Crystal record: Zn2AlBiO6 (R3)

Zn2AlBiO6 was built from Mg2AlBiO6 (R3) by replacing Mg by Zn.

r2SCAN: meta-GGA DFT (our DFT code), gave the structure
HSE06: hybrid DFT (our DFT code), at the r2SCAN geometry
PBEsol: plane-wave DFT (our DFT code), relaxed for itself
SevenNet-l3i5: machine-learned potential, relaxed for itself

Computing times, on virtual CPUs of a shared AMD EPYC server
Method | k-points | One run
r2SCAN (our DFT code) | 6×6×6 | 39 s on 1 CPU
PBEsol (our DFT code) | 6×6×6 | 25 s on 1 CPU
r2SCAN+D4 (our DFT code) | 6×6×6 | 81 s on 1 CPU
r2SCAN0 (VASP) | 4×4×4 | not given
HSE06 (our DFT code) | 4×4×4 | 58 s on 1 CPU
SevenNet-l3i5 | n/a | under 1 s on 1 CPU
One run is the wall time to compute the 10-atom cell from scratch, at fixed geometry with those k-points, plus any analysis of its bands, orbitals and charges, which differs between methods.

Spin-orbit coupling is left out of the properties listed below, though the crystal holds Bi.

Property | r2SCAN | HSE06 | PBEsol | SevenNet-l3i5
Band gap (eV) | 1.19 | 2.29 | 0.63 | n/a
Formation energy (eV/atom) | −1.751 | n/a | −1.621 | −1.546
Volume per atom (Å³) | 10.67 | n/a | 10.70 | 11.15
Bulk modulus (GPa) | n/a | n/a | 179 | 166
Harmonic-mean electron mass (m_e) | 0.249 | n/a | 0.198 | n/a
Shear modulus (GPa) | n/a | n/a | 78 | 68

In r2SCAN the gap is nearly direct; the valence edge is mainly O p; the conduction edge is mainly O p, Bi s and O s. r2SCAN0 typically makes a semiconductor's gap 0.7 eV too wide. The hybrid r2SCAN0 in the program VASP disagrees on the band gap, giving 3.29 eV.

At 0 K, r2SCAN finds no imaginary vibration at the zone centre.

Trigonal, R3 (No. 146, hexagonal axes), with a = 5.188 Å, c = 13.736 Å
O 9b (0.3005, 0.3315, 0.1019), 9b (0.0393, 0.3821, 0.2615)
Zn 3a (0, 0, 0.2185), 3a (0, 0, 0.7241)
Al 3a (0, 0, 0.5031)
Bi 3a (0, 0, 0.0013)

Al has 6 O at 1.90 to 1.96 Å; Zn has 6 O at 1.98 to 2.32 Å; Bi has 6 O at 2.08 to 2.15 Å.